Hexagonal ZrPd2Mg from first principles

This crystal was built from ZrPd2In (P63/mmc) by replacing In by Mg.

How was it computed?
Our DFT code relaxed the cell in r2SCAN, with our DFT code's soft PAW datasets, plane waves to 500 eV, Gaussian smearing of 0.1 eV. A copy was also relaxed with the hybrid HSE06 (our DFT code).

Computing times, on virtual CPUs of a shared AMD EPYC server
Method | k-points | One run
r2SCAN (our DFT code) | 10×10×5 | 45 s on 1 CPU
r2SCAN+rVV10 (our DFT code) | 10×10×5 | 34 s on 1 CPU
HSE06 (our DFT code) | 8×8×4 | 48 s on 6 CPUs
One run is the wall time to compute the 8-atom cell from scratch, at fixed geometry with those k-points, plus any analysis of its bands, orbitals and charges, which differs between methods.

The resistivity is only the part that phonons cause in a perfect, ordered crystal, by the Boltzmann equation with harmonic phonons and no thermal expansion. In tests, half of 74 compounds measured 1.1 to 2 times r2SCAN's value, or 1.2 to 2.1 times PBEsol's, in part from their defects. A quarter measured more, carbides often several times as much, and a few about a third less than was computed. The mean over directions is the inverse of the mean conductivity, and is near a polycrystal's value. HSE06 tends to make a metal's bands too wide and its moments too large, so a GGA is often nearer to measurement.

Where are the atoms?
data_ZrPd2Mg
_symmetry_space_group_name_H-M 'P63/mmc'
_symmetry_Int_Tables_number 194
_cell_length_a 4.388
_cell_length_b 4.388
_cell_length_c 8.573
_cell_angle_alpha 90
_cell_angle_beta 90
_cell_angle_gamma 120
loop_
_atom_site_label
_atom_site_fract_x
_atom_site_fract_y
_atom_site_fract_z
Zr1 0.3333 0.6667 0.25
Pd1 0.6667 0.3333 0.0893
Mg1 0 0 0

What does the calculation predict?
Formation energy (eV/atom): r2SCAN gives −0.667, HSE06 gives −0.767
Volume per atom (Å³): r2SCAN gives 17.87, HSE06 gives 17.84
Resistivity from phonons at 300 K (mean over directions), in μΩ cm: r2SCAN gives 26.2

It has no band gap in r2SCAN. It has none in HSE06 either. GAM in the program VASP disagrees on the formation energy, giving −0.357 eV/atom. Local-orbital optB88-vdW in the program CP2K has no result, as it failed a test of convergence.

What is known of its stability?
At 0 K, r2SCAN finds no imaginary vibration in a supercell of 144 atoms.